Crystal record: FeCo3 (I4/mmm)

FeCo3 was modelled from FeIr3 (I4/mmm) by replacing Ir by Co.

Method
r2SCAN: meta-GGA DFT, gave the structure
PBEsol: plane-wave DFT, relaxed for itself
SevenNet-l3i5: machine-learned potential, relaxed for itself

Computing times, on virtual CPUs of a shared AMD EPYC server
Method | k-points | One run
r2SCAN | 14×14×14 | 1.8 min on 1 CPU
PBEsol | 14×14×14 | 83 s on 1 CPU
r2SCAN+rVV10 | 14×14×14 | 60 s on 1 CPU
SevenNet-l3i5 | n/a | under 1 s on 1 CPU
PBEsol+DMFT (w2dynamics) | 18×18×18 | not given
One run is the wall time to compute the 4-atom cell from scratch, at fixed geometry with those k-points, plus any analysis of its bands, orbitals and charges, which differs between methods. DMFT's k-points and times are for primitive cells, which can have fewer atoms, and one run covers its bands and all the iterations of its loop.

r2SCAN tends to overstate a metal's moments. The density of states is a broadened average over interpolated bands, and can be 20% or more from the value at the Fermi level itself. Bulk FeCo3 was computed with parallel spins. At its relaxed geometry under PBEsol, the lower of two antiparallel starts ends about 70 meV per magnetic atom higher, and no other order was tried.

Properties
Property | r2SCAN | PBEsol | SevenNet-l3i5
Formation energy (eV/atom) | −0.026 | 0.031 | −0.054
Spin moment per atom (μB) | 2.03 | 1.81 | n/a
Volume per atom (Å³) | 11.05 | 10.62 | 10.79
Bulk modulus (GPa) | 201 | 230 | 160
Density of states at E_F (states/eV per atom) | 0.66 | 1.09 | n/a
Shear modulus (GPa) | 65 | 100 | 72

It has no band gap in r2SCAN, and the states at the Fermi level are mainly Co d. The hybrid HSE06 in a DFT program has no result, as it relaxes the crystal to another structure. The hybrid HSE03 in a DFT program has no result, as it relaxes the crystal to another structure. Dynamical mean-field theory (PBEsol+DMFT in w2dynamics; U = 7.3 eV and J = 0.88 eV on Co d; U = 6.6 eV and J = 0.82 eV on Fe d) describes the paramagnet at 600 K. Such results depend on U and J. The paramagnet is a bad metal, in which d electrons of Fe scatter too strongly to form quasiparticles, so it has no mass enhancement. It has unscreened d moments of up to 1.8 μB.

Experiment
A sample of this composition has been made, with a cell that fits Im-3m (Buschow et al., 1983).

Stability
At 0 K, PBEsol finds no imaginary vibration at the zone centre.

Structure
The crystal is tetragonal, I4/mmm (No. 139), with a = 3.548 Å, c = 7.024 Å. Its sites are Fe 2a (0, 0, 0); Co 2b (0, 0, 1/2), 4d (0, 1/2, 1/4).